Trigonal NbV2S3 from first principles

This crystal was derived from NbS (P-6m2) by replacing 66.7% of the Nb by V in an ordered pattern.

r2SCAN: meta-GGA DFT (VASP), gave the structure
PBEsol: plane-wave DFT (VASP), relaxed for itself

Computing times, on virtual CPUs of a shared AMD EPYC server
Method | k-points | One run
r2SCAN (VASP) | 9×9×9 | not given
PBEsol (VASP) | 9×9×9 | not given
SCAN (VASP) | 9×9×9 | not given
TM (VASP) | 9×9×9 | not given
HSE06 (VASP) | 8×8×8 | not given
PBEsol+DMFT (w2dynamics) | 10×10×10 | 17 min on 8 CPUs
One run is the wall time to compute the 6-atom cell from scratch, at fixed geometry with those k-points, plus any analysis of its bands, orbitals and charges, which differs between methods. HSE06 (VASP) takes its exact exchange from every second k-point along each axis. DMFT's k-points and times are for primitive cells, which can have fewer atoms, and one run covers its bands and all the iterations of its loop.

The formation energy's elemental references include the S8 molecule. The thermal expansion is from quasi-harmonic theory to first order, for the perfect crystal. Against 85 measured crystals, PBEsol's mean coefficient was typically 8% off in insulators and 12% in metals, mostly too low, and one time in ten a quarter off or more. The phonons were computed in supercells, with k-meshes of their own and a smearing of 0.3 eV. The heat capacity is that of harmonic phonons and any free electrons at the static lattice, with the work of expansion. Against 97 measured crystals, PBEsol's heat capacity was typically 1.5% off, and one time in ten 5% or more.

The crystal is trigonal (R32). Its primitive cell in extended XYZ format, in Å:
6
Lattice="3.2076 0 3.1602 -1.6038 2.7779 3.1602 -1.6038 -2.7779 3.1602" pbc="T T T"
S -1.604 -0.978 4.74
S -0.045 1.878 4.74
S 1.649 -0.9 4.74
V 0 0 9.474
V 0 0 3.167
Nb 0 0 6.32

Method | Formation energy (eV/atom) | Volume per atom (Å³) | Mean linear thermal expansion coefficient at 300 K (10⁻⁶/K) | Heat capacity at constant pressure at 300 K (J/(K·mol of atoms))
r2SCAN | −1.006 | 14.08 | n/a | n/a
PBEsol | −1.038 | 13.66 | 7.97 | 22.0

It has no band gap in r2SCAN, and the states at the Fermi level are mainly V d. It has none in HSE06 either. Dynamical mean-field theory (PBEsol+DMFT in w2dynamics; U = 3 eV and J = 0.48 eV on Nb d; U = 4.9 eV and J = 0.64 eV on V d; a static U of 3 eV on S p) describes the paramagnet at 600 K. Such results depend on U and J, and some true Mott insulators stay metals. The paramagnet is a Fermi liquid. It has a mass enhancement of 1.4 and no large unscreened d moment.

At 0 K, PBEsol finds no imaginary vibration at the zone centre. Its r2SCAN energy of mixing from NbS and VS in the P-6m2 structure is +24 meV/atom.